Relaxed structures: WSSe

In strained WSSe, one S atom in 8 was replaced by N or As. All runs used one cell of 24 atoms, in which the atoms and the lattice normal to the strained plane relaxed.

WSSe (P-3m1), under +1.5% of biaxial strain in the (0001) plane (on the ordered crystal's own axes), relaxed in PBE+D3(BJ) (VASP):
{"group": "P-3m1", "cell": {"a": 3.264, "c": 12.406}, "sites": [["S", "2d", "1/3", "2/3", 0.3825], ["Se", "2d", "1/3", "2/3", 0.1224], ["W", "2d", "1/3", "2/3", 0.7403]]}

N substituting for S in WSSe (P-3m1), under +1.5% of biaxial strain in the (0001) plane (on the ordered crystal's own axes), 1 in 8, relaxed in PBE+D3(BJ) (VASP):
{"group": "P3m1", "cell": {"a": 6.528, "c": 12.351}, "sites": [["N", "1a", 0, 0, 0.658], ["S", "1c", "2/3", "1/3", 0.3831], ["S", "3d", 0.0027, 0.5013, 0.6138], ["S", "3d", 0.1662, 0.3324, 0.383], ["Se", "1a", 0, 0, 0.886], ["Se", "1c", "2/3", "1/3", 0.1218], ["Se", "3d", 0.0022, 0.5011, 0.8711], ["Se", "3d", 0.1672, 0.3343, 0.122], ["W", "1a", 0, 0, 0.2594], ["W", "1c", "2/3", "1/3", 0.7345], ["W", "3d", 0.1571, 0.3143, 0.7357], ["W", "3d", 0.5, 0.0001, 0.2601]]}

As substituting for S in WSSe (P-3m1), under +1.5% of biaxial strain in the (0001) plane (on the ordered crystal's own axes), 1 in 8, relaxed in PBE+D3(BJ) (VASP):
{"group": "P3m1", "cell": {"a": 6.528, "c": 12.331}, "sites": [["As", "1a", 0, 0, 0.6033], ["S", "1c", "2/3", "1/3", 0.3846], ["S", "3d", 0.0004, 0.5002, 0.6176], ["S", "3d", 0.1658, 0.3316, 0.3843], ["Se", "1a", 0, 0, 0.8759], ["Se", "1c", "2/3", "1/3", 0.1233], ["Se", "3d", 0.167, 0.3339, 0.1227], ["Se", "3d", 0.5011, 0.0022, 0.8785], ["W", "1a", 0, 0, 0.2605], ["W", "1c", "2/3", "1/3", 0.7394], ["W", "3d", 0.0002, 0.5001, 0.2616], ["W", "3d", 0.1678, 0.3357, 0.7397]]}
